Relaxed structures: CaCd2P2

In CaCd2P2, every Cd atom was replaced by Be, Zn or Pb. Each began in the structure of CaCd2P2, and the atoms and the lattice relaxed within its symmetry.

CaCd2P2 (P-3m1), relaxed in PBEsol (VASP):
{"group": "P-3m1", "cell": {"a": 4.252, "c": 6.932}, "sites": [["Ca", "1a", 0, 0, 0], ["Cd", "2d", "1/3", "2/3", 0.6381], ["P", "2d", "1/3", "2/3", 0.2383]]}

CaBe2P2 (P-3m1), relaxed in PBEsol (VASP):
{"group": "P-3m1", "cell": {"a": 3.715, "c": 6.547}, "sites": [["Be", "2d", "1/3", "2/3", 0.6235], ["Ca", "1a", 0, 0, 0], ["P", "2d", "1/3", "2/3", 0.2832]]}

CaBe2P2 (P-3m1), relaxed in r2SCAN (GPAW):
{"group": "P-3m1", "cell": {"a": 3.749, "c": 6.617}, "sites": [["Be", "2d", "1/3", "2/3", 0.6222], ["Ca", "1a", 0, 0, 0], ["P", "2d", "1/3", "2/3", 0.2842]]}

CaZn2P2 (P-3m1), relaxed in PBEsol (VASP):
{"group": "P-3m1", "cell": {"a": 3.987, "c": 6.734}, "sites": [["Ca", "1a", 0, 0, 0], ["P", "2d", "1/3", "2/3", 0.2615], ["Zn", "2d", "1/3", "2/3", 0.6332]]}

CaPb2P2 (P-3m1), relaxed in r2SCAN (GPAW):
{"group": "P-3m1", "cell": {"a": 4.066, "c": 9.793}, "sites": [["Ca", "1a", 0, 0, 0], ["P", "2d", "1/3", "2/3", 0.1811], ["Pb", "2d", "1/3", "2/3", 0.6701]]}

CaPb2P2 (P-3m1), held on the lattice of CaCd2P2, relaxed in PBEsol (VASP):
{"group": "P-3m1", "cell": {"a": 4.252, "c": 6.93}, "sites": [["Ca", "1a", 0, 0, 0], ["P", "2d", "1/3", "2/3", 0.1741], ["Pb", "2d", "1/3", "2/3", 0.6499]]}

CaPb2P2 (P-3m1), held on the lattice of CaCd2P2, relaxed in r2SCAN (GPAW):
{"group": "P-3m1", "cell": {"a": 4.286, "c": 7.044}, "sites": [["Ca", "1a", 0, 0, 0], ["P", "2d", "1/3", "2/3", 0.1778], ["Pb", "2d", "1/3", "2/3", 0.6508]]}
